Relaxed structures: Hf5Co2Pt

In Hf5Co2Pt, one Co atom in 8 was replaced by Cu or Ir. All runs used one cell of 32 atoms, in which the atoms and the lattice relaxed.

Hf5Co2Pt (Fmmm), relaxed in r2SCAN:
{"group": "Fmmm", "cell": {"a": 9.035, "b": 9.676, "c": 13.151}, "sites": [["Co", "8g", 0.14, 0, 0], ["Co", "8h", 0, 0.1269, 0.5], ["Hf", "8e", 0.25, 0.25, 0], ["Hf", "16m", 0, 0.1627, 0.1431], ["Hf", "16n", 0.1676, 0, 0.3555], ["Pt", "8f", 0.25, 0.25, 0.25]]}

Hf5Co2Pt (Fmmm), relaxed in PBEsol:
{"group": "Fmmm", "cell": {"a": 8.996, "b": 9.646, "c": 12.965}, "sites": [["Co", "8g", 0.1391, 0, 0], ["Co", "8h", 0, 0.127, 0.5], ["Hf", "8e", 0.25, 0.25, 0], ["Hf", "16m", 0, 0.1621, 0.1433], ["Hf", "16n", 0.167, 0, 0.3551], ["Pt", "8f", 0.25, 0.25, 0.25]]}

Cu substituting for Co in Hf5Co2Pt (Fmmm), 1 in 8, relaxed in r2SCAN:
{"group": "Cmm2", "cell": {"a": 8.967, "b": 13.228, "c": 9.751}, "sites": [["Co", "2a", 0, 0, 0.124], ["Co", "2a", 0, 0, 0.3749], ["Co", "2b", 0, 0.5, 0.6293], ["Co", "4d", 0.1352, 0, 0.7496], ["Co", "4d", 0.144, 0.5, 0.2475], ["Cu", "2b", 0, 0.5, 0.8763], ["Hf", "4d", 0.2354, 0, 0.9988], ["Hf", "4d", 0.2442, 0, 0.5012], ["Hf", "4e", 0, 0.1479, 0.5856], ["Hf", "4e", 0, 0.1542, 0.9111], ["Hf", "4e", 0, 0.361, 0.0954], ["Hf", "4e", 0, 0.3618, 0.4134], ["Hf", "8f", 0.1685, 0.1454, 0.251], ["Hf", "8f", 0.1718, 0.3549, 0.7462], ["Pt", "4c", 0.25, 0.25, 0.0011], ["Pt", "4c", 0.25, 0.25, 0.4999]]}

Cu substituting for Co in Hf5Co2Pt (Fmmm), 1 in 8, relaxed in PBEsol:
{"group": "Cmm2", "cell": {"a": 8.929, "b": 13.075, "c": 9.692}, "sites": [["Co", "2a", 0, 0, 0.1247], ["Co", "2a", 0, 0, 0.3763], ["Co", "2b", 0, 0.5, 0.627], ["Co", "4d", 0.1366, 0, 0.7512], ["Co", "4d", 0.1419, 0.5, 0.2474], ["Cu", "2b", 0, 0.5, 0.8756], ["Hf", "4d", 0.2384, 0, 0.9999], ["Hf", "4d", 0.2472, 0, 0.5006], ["Hf", "4e", 0, 0.1452, 0.5861], ["Hf", "4e", 0, 0.1512, 0.9105], ["Hf", "4e", 0, 0.3583, 0.094], ["Hf", "4e", 0, 0.3591, 0.4128], ["Hf", "8f", 0.1677, 0.1458, 0.2509], ["Hf", "8f", 0.1707, 0.3542, 0.7466], ["Pt", "4c", 0.25, 0.25, 0.0004], ["Pt", "4c", 0.25, 0.25, 0.5003]]}

Ir substituting for Co in Hf5Co2Pt (Fmmm), 1 in 8, relaxed in r2SCAN:
{"group": "Cmm2", "cell": {"a": 9.068, "b": 13.112, "c": 9.781}, "sites": [["Co", "2a", 0, 0, 0.1313], ["Co", "2a", 0, 0, 0.3798], ["Co", "2b", 0, 0.5, 0.6146], ["Co", "4d", 0.1306, 0, 0.7502], ["Co", "4d", 0.1452, 0.5, 0.2496], ["Hf", "4d", 0.2322, 0, 0.0009], ["Hf", "4d", 0.2419, 0, 0.4999], ["Hf", "4e", 0, 0.1512, 0.5869], ["Hf", "4e", 0, 0.1558, 0.9107], ["Hf", "4e", 0, 0.3634, 0.412], ["Hf", "4e", 0, 0.3641, 0.0947], ["Hf", "8f", 0.1671, 0.146, 0.2509], ["Hf", "8f", 0.1723, 0.3561, 0.746], ["Ir", "2b", 0, 0.5, 0.8754], ["Pt", "4c", 0.25, 0.25, 0.0024], ["Pt", "4c", 0.25, 0.25, 0.4983]]}

Ir substituting for Co in Hf5Co2Pt (Fmmm), 1 in 8, relaxed in PBEsol:
{"group": "Cmm2", "cell": {"a": 9.038, "b": 12.936, "c": 9.723}, "sites": [["Co", "2a", 0, 0, 0.1282], ["Co", "2a", 0, 0, 0.379], ["Co", "2b", 0, 0.5, 0.6135], ["Co", "4d", 0.1354, 0, 0.7507], ["Co", "4d", 0.141, 0.5, 0.2497], ["Hf", "4d", 0.2385, 0, 0.0038], ["Hf", "4d", 0.2478, 0, 0.4986], ["Hf", "4e", 0, 0.1447, 0.5879], ["Hf", "4e", 0, 0.1486, 0.9099], ["Hf", "4e", 0, 0.358, 0.4123], ["Hf", "4e", 0, 0.3585, 0.0932], ["Hf", "8f", 0.1663, 0.1459, 0.2512], ["Hf", "8f", 0.1712, 0.3547, 0.7464], ["Ir", "2b", 0, 0.5, 0.876], ["Pt", "4c", 0.25, 0.25, 0.0014], ["Pt", "4c", 0.25, 0.25, 0.4989]]}
